Relaxed structures: Bi4As2S3

In Bi4As2S3, every S atom was replaced by O or Te. Each began in the structure of Bi4As2S3, and the atoms and the lattice relaxed within its symmetry.

Bi4As2S3 (P-3m1), relaxed in rVV10 (our DFT code):
{"group": "P-3m1", "cell": {"a": 4.191, "c": 16.279}, "sites": [["As", "2d", "1/3", "2/3", 0.786], ["Bi", "2c", 0, 0, 0.3392], ["Bi", "2d", "1/3", "2/3", 0.1136], ["S", "1a", 0, 0, 0], ["S", "2d", "1/3", "2/3", 0.4241]]}

Bi4As2S3 (P-3m1), relaxed in HSE06+D3 (VASP):
{"group": "P-3m1", "cell": {"a": 4.089, "c": 16.364}, "sites": [["As", "2d", "1/3", "2/3", 0.7913], ["Bi", "2c", 0, 0, 0.3304], ["Bi", "2d", "1/3", "2/3", 0.1113], ["S", "1a", 0, 0, 0], ["S", "2d", "1/3", "2/3", 0.4127]]}

Bi4As2S3 (P-3m1), relaxed in LDA (SIESTA):
{"group": "P-3m1", "cell": {"a": 4.088, "c": 15.625}, "sites": [["As", "2d", "1/3", "2/3", 0.782], ["Bi", "2c", 0, 0, 0.3423], ["Bi", "2d", "1/3", "2/3", 0.1142], ["S", "1a", 0, 0, 0], ["S", "2d", "1/3", "2/3", 0.4323]]}

Bi4As2O3 (P-3m1), unstable to distortion according to a learned potential, relaxed in rVV10 (our DFT code):
{"group": "P-3m1", "cell": {"a": 3.933, "c": 14.494}, "sites": [["As", "2d", "1/3", "2/3", 0.7776], ["Bi", "2c", 0, 0, 0.3724], ["Bi", "2d", "1/3", "2/3", 0.1016], ["O", "1a", 0, 0, 0], ["O", "2d", "1/3", "2/3", 0.4174]]}

Bi4As2O3 (P-3m1), unstable to distortion according to a learned potential, relaxed in HSE06+D3 (VASP):
{"group": "P-3m1", "cell": {"a": 3.838, "c": 14.545}, "sites": [["As", "2d", "1/3", "2/3", 0.784], ["Bi", "2c", 0, 0, 0.36], ["Bi", "2d", "1/3", "2/3", 0.0995], ["O", "1a", 0, 0, 0], ["O", "2d", "1/3", "2/3", 0.4069]]}

Bi4As2Te3 (P-3m1), relaxed in rVV10 (our DFT code):
{"group": "P-3m1", "cell": {"a": 4.393, "c": 17.583}, "sites": [["As", "2d", "1/3", "2/3", 0.7907], ["Bi", "2c", 0, 0, 0.3183], ["Bi", "2d", "1/3", "2/3", 0.1207], ["Te", "1a", 0, 0, 0], ["Te", "2d", "1/3", "2/3", 0.4199]]}

Bi4As2Te3 (P-3m1), relaxed in HSE06+D3 (VASP):
{"group": "P-3m1", "cell": {"a": 4.28, "c": 17.383}, "sites": [["As", "2d", "1/3", "2/3", 0.7929], ["Bi", "2c", 0, 0, 0.315], ["Bi", "2d", "1/3", "2/3", 0.1198], ["Te", "1a", 0, 0, 0], ["Te", "2d", "1/3", "2/3", 0.4153]]}

Bi4As2Te3 (P-3m1), relaxed in LDA (SIESTA):
{"group": "P-3m1", "cell": {"a": 4.275, "c": 16.915}, "sites": [["As", "2d", "1/3", "2/3", 0.7877], ["Bi", "2c", 0, 0, 0.3201], ["Bi", "2d", "1/3", "2/3", 0.1213], ["Te", "1a", 0, 0, 0], ["Te", "2d", "1/3", "2/3", 0.4256]]}
